Relaxed structures: HfTiO4

Films of HfTiO4 with (100) faces were cut to different thicknesses. Each has the bulk's composition, and bare surfaces. Indices refer to the conventional cell of the ordered crystal (P21). The in-plane lattice was held at the bulk's, and all atoms relaxed.

HfTiO4 (P21), relaxed in PBE (VASP):
{"group": "P2_1", "cell": {"a": 5.006, "b": 5.061, "c": 5.189, "beta": 99.64}, "sites": [["Hf", "2a", 0.28, 0.0405, 0.9584], ["O", "2a", 0.0583, 0.1861, 0.5893], ["O", "2a", 0.0808, 0.3415, 0.1071], ["O", "2a", 0.4434, 0.7357, 0.715], ["O", "2a", 0.4497, 0.754, 0.2322], ["Ti", "2a", 0.2742, 0.4421, 0.4637]]}

The (100) surface of HfTiO4 (P21), 4.9 Å film, relaxed in PBE (VASP):
12
Lattice="5.0614 0 0 0 5.1895 0 0 0 17.3605" pbc="T T F"
O 3.941 1.963 6.599
O 3.47 4.484 6.658
Hf 4.694 0.434 7.674
Ti 2.992 3.022 7.668
O 1.358 1.852 8.218
O 1.26 4.401 8.244
O 3.791 1.626 9.117
O 3.889 4.175 9.143
Hf 2.163 0.405 9.686
Ti 0.461 3.006 9.692
O 0.939 1.543 10.702
O 1.41 4.064 10.762

The (100) surface of HfTiO4 (P21), 9.9 Å film, relaxed in PBE (VASP):
24
Lattice="5.0614 0 0 0 5.1895 0 0 0 22.2961" pbc="T T F"
O 3.93 1.969 6.562
O 3.435 4.504 6.64
Hf 4.724 0.44 7.645
Ti 2.97 3.025 7.635
O 1.331 1.851 8.318
O 1.245 4.376 8.35
O 3.8 1.636 9.038
O 3.904 4.181 9.051
Hf 2.276 0.383 9.764
Ti 0.34 3.007 9.764
O 0.813 1.342 10.75
O 1.601 3.844 10.812
O 3.343 0.334 11.546
O 4.132 3.021 11.484
Hf 4.807 1.293 12.532
Ti 2.871 3.858 12.532
O 1.373 2.684 13.245
O 1.269 0.04 13.258
O 3.776 2.49 13.946
O 3.862 5.015 13.978
Hf 2.193 1.236 14.651
Ti 0.439 3.84 14.661
O 0.904 2.361 15.656
O 1.399 4.896 15.734

The (100) surface of HfTiO4 (P21), 14.8 Å film, relaxed in PBE (VASP):
36
Lattice="5.0614 0 0 0 5.1895 0 0 0 27.2318" pbc="T T F"
O 3.929 1.963 6.558
O 3.427 4.5 6.64
Hf 4.724 0.434 7.641
Ti 2.966 3.016 7.631
O 1.333 1.839 8.312
O 1.235 4.363 8.363
O 3.805 1.633 9.034
O 3.894 4.179 9.046
Hf 2.283 0.379 9.761
Ti 0.326 3.008 9.772
O 0.823 1.342 10.75
O 1.591 3.848 10.832
O 3.331 0.344 11.543
O 4.13 3.02 11.455
Hf 4.846 1.289 12.528
Ti 2.847 3.853 12.509
O 1.344 2.693 13.335
O 1.249 0.017 13.355
O 3.78 2.497 13.876
O 3.875 5.011 13.897
Hf 2.315 1.225 14.704
Ti 0.316 3.851 14.723
O 0.801 2.17 15.689
O 1.599 4.683 15.776
O 4.122 3.856 16.399
O 3.354 1.172 16.482
Hf 4.814 2.135 17.47
Ti 2.857 4.696 17.46
O 1.274 0.881 18.198
O 1.363 3.525 18.186
O 3.864 0.675 18.919
O 3.766 3.341 18.869
Hf 2.193 2.08 19.591
Ti 0.435 4.687 19.601
O 0.896 3.204 20.592
O 1.399 0.551 20.674
